Relaxed structures: NbP

One point defect at a time was put into NbP: P vacancy; Nb interstitial. The perfect cell has 36 atoms. Its lattice was held, and the atoms relaxed.

A neutral Nb interstitial in NbP (P-6m2), 36-atom cell, relaxed in PBEsol (Quantum ESPRESSO):
37
Lattice="0 5.6995 -6.6416 -4.9359 2.8497 6.6416 4.9359 2.8497 6.6416" pbc="T T T"
Nb 0.045 5.657 -3.36
P -0.037 3.799 -1.721
P -1.632 6.526 -1.737
P 1.706 6.615 -1.737
Nb 1.563 2.978 -0.072
Nb 0.022 5.721 -0.057
Nb -1.56 8.359 -0.142
Nb 1.651 8.482 -0.067
Nb -1.626 2.811 0.041
Nb -3.244 5.636 0.006
Nb -4.878 8.515 0.008
P 1.662 6.603 1.641
P 0.216 1.805 1.673
P -0.094 4.032 1.655
P -1.645 6.623 1.669
Nb -1.642 2.799 3.289
Nb -3.273 5.647 3.34
Nb 3.292 5.678 3.321
Nb 1.646 8.448 3.348
Nb 1.608 3.02 3.403
Nb 0.011 5.715 3.362
Nb -1.493 8.37 3.462
P -3.264 3.754 4.989
P -0.028 3.81 5.001
P 3.36 3.784 4.992
P -1.621 6.562 5.049
P 1.66 6.578 5.032
P 0.075 9.459 5.031
Nb -1.629 8.527 6.63
Nb 0.004 5.625 6.696
P 3.134 3.649 8.286
P 0.086 3.671 8.299
Nb -2.372 4.206 8.317
P 1.637 6.606 8.324
P -1.626 6.678 8.306
P 0.043 9.458 8.296
Nb 0.016 5.625 9.955
